Relaxed structures: InGaO3

One point defect at a time was put into InGaO3: O vacancy (site 2 of 6); Ga-on-In antisite (6-fold site); Cu interstitial. The perfect cell has 30 atoms. Its lattice was held, and the atoms relaxed.

A neutral O vacancy (site 2 of 6) in InGaO3 (Cm), 30-atom cell, relaxed in PBEsol:
29
Lattice="6.4234 3.1765 -0.0003 -4.7321 1.5883 5.8609 1.6913 -4.7648 5.8606" pbc="T T T"
Ga 1.582 -0.018 1.154
In 4.78 1.584 1.633
O 3.299 -0.009 1.979
O -0.063 -0.071 2.094
O 4.507 1.588 3.82
O 2.085 -1.574 3.917
O -1.849 1.596 3.933
O 2 1.606 3.928
Ga 3.204 3.163 4.04
Ga 3.182 0.029 4.067
In 0.094 -1.587 4.292
In 0.104 1.79 4.72
O 6.55 0.008 5.636
O 0.076 -0.013 5.651
O 3.325 -3.18 6.04
O -3.166 -0.013 6.018
O 3.273 0.018 6.036
Ga 3.276 -1.576 7.017
Ga 3.301 1.595 7.04
In 0.157 -3.161 7.677
In 0.152 -0.01 7.692
O 5.002 -1.573 7.828
O -1.427 -1.597 7.895
O 1.672 -1.585 8.005
O 1.642 1.66 7.98
O -0.146 -0.014 9.803
O 3.723 -0.028 9.812
Ga -1.554 -1.599 9.926
In 1.806 -0.205 10.558

A neutral Ga-on-In antisite (6-fold site) in InGaO3 (Cm), 30-atom cell, relaxed in PBEsol:
30
Lattice="6.4234 3.1765 -0.0003 -4.7321 1.5883 5.8609 1.6913 -4.7648 5.8606" pbc="T T T"
Ga 1.622 -0.018 1.257
In 4.871 1.61 1.758
O 3.352 -0.02 2.033
O 0.102 -0.117 2.367
O 2.127 1.592 3.906
O 4.57 1.587 3.902
O 2.123 -1.623 4.012
Ga 3.239 -0.005 4.063
In 0.109 1.592 4.099
Ga 3.203 3.17 4.087
In 0.146 -1.574 4.427
O 0.097 0.1 5.589
O 0.097 3.087 5.593
O 0.159 -3.154 5.872
O -3.148 0.024 6.043
O 3.312 -3.215 6.087
O 3.297 -0.005 6.054
Ga 3.2 -1.612 7.032
Ga 3.211 1.606 7.004
Ga -0.485 -3.154 7.583
In 0.144 -0.02 7.614
O -1.478 -1.57 7.814
O 4.964 -1.579 7.813
O 1.675 1.59 8.088
O 1.724 -1.525 8.167
O -0.212 -3.173 9.501
O -0.154 -0.006 9.767
O 3.796 0.03 9.827
Ga -1.493 -1.581 9.987
In 1.836 0.022 10.333

A neutral Cu interstitial in InGaO3 (Cm), 30-atom cell, relaxed in PBEsol:
31
Lattice="6.4234 3.1765 -0.0003 -4.7321 1.5883 5.8609 1.6913 -4.7648 5.8606" pbc="T T T"
Cu 0.633 -0.27 1.071
In 4.968 1.55 1.861
O 3.502 -0.011 2.001
O -0.336 0.19 2.558
O 2.044 -1.515 4.006
O 4.561 1.533 3.98
In 0.206 1.722 3.969
Ga 3.282 -0.034 4.097
O 2.163 1.527 4.148
O -1.988 1.648 4.071
Ga 3.174 3.12 4.055
In 0.095 -1.385 4.515
O 0.256 -3.057 5.711
O -0.182 0.318 5.679
O -0.228 3.005 5.657
O 3.314 -3.285 6.03
O -3.032 0.046 6.009
Ga -1.726 1.633 6.045
O 3.347 -0.057 6.106
Ga 3.275 -1.692 7.01
Ga 3.299 1.593 7.005
In -0.195 -3.189 7.667
In 0.264 -0.026 7.702
O 4.946 -1.694 7.912
O -1.465 -1.525 7.924
O 1.67 -1.693 8.052
O 1.752 1.563 8.056
O 3.676 -0.066 9.783
O -0.194 -0.008 9.808
Ga -1.689 -1.56 9.944
In 1.763 0.031 10.445
